Ba2Sr7CaMg2 (I4mm)

This crystal was built from BaCa4Mg (P4/mmm) by replacing 87.5% of the Ca by Sr in an ordered pattern.

Method
The DFT code relaxed the cell in r2SCAN, with the DFT code's soft PAW datasets, plane waves to 500 eV, Gaussian smearing of 0.1 eV. A copy was also relaxed with PBEsol and the machine-learned potential MACE-MPA-0.

Computing times, on virtual CPUs of a shared AMD EPYC server
Method | k-points | One run
r2SCAN | 5×5×5 | 3.1 min on 1 CPU
PBEsol | 5×5×5 | 1.8 min on 1 CPU
MACE-MPA-0 | n/a | under 1 s on 1 CPU
One run is the wall time to compute the 12-atom cell from scratch, at fixed geometry with those k-points, plus any analysis of its bands, orbitals and charges, which differs between methods.

The density of states is a broadened average over interpolated bands, and can be 20% or more from the value at the Fermi level itself.

Structure
The crystal is tetragonal, I4mm (No. 107), with a = 6.107 Å, c = 32.578 Å. Its sites are Mg 4b (0, 1/2, 0.2543); Sr 2a (0, 0, 0.1911), 2a (0, 0, 0.6919), 2a (0, 0, 0.3114), 4b (0, 1/2, 0.0984), 4b (0, 1/2, 0.3975); Ca 2a (0, 0, 0.8097); Ba 2a (0, 0, 0.9978), 2a (0, 0, 0.4977).

Properties
Formation energy (eV/atom): r2SCAN gives −0.001, PBEsol gives −0.006, MACE-MPA-0 gives −0.009
Volume per atom (Å³): r2SCAN gives 50.62, PBEsol gives 46.75, MACE-MPA-0 gives 49.02
Bulk modulus (GPa): PBEsol gives 14, MACE-MPA-0 gives 14
Density of states within 0.4 eV of E_F (states/eV per atom): r2SCAN gives 1.22, PBEsol gives 1.34
Shear modulus (GPa): PBEsol gives 8, MACE-MPA-0 gives 8
Debye temperature from elasticity (K): PBEsol gives 152, MACE-MPA-0 gives 157

It has no band gap in r2SCAN.

Stability
At 0 K, r2SCAN finds no imaginary vibration at the zone centre.